Relaxed structures: Fe2Co3Cu3

In Fe2Co3Cu3, every Cu atom was replaced by Ni, Pt or Au. Each began in the structure of Fe2Co3Cu3, and the atoms and the lattice relaxed within its symmetry.

Fe2Co3Au3 (P-4m2), held on the lattice of Fe2Co3Cu3, spin-polarized, relaxed in PBE (VASP):
{"group": "P-4m2", "cell": {"a": 3.622, "c": 7.028}, "sites": [["Au", "1b", 0.5, 0.5, 0], ["Au", "2g", 0, 0.5, 0.2638], ["Co", "1c", 0.5, 0.5, 0.5], ["Co", "2g", 0, 0.5, 0.7343], ["Fe", "1a", 0, 0, 0], ["Fe", "1d", 0, 0, 0.5]]}
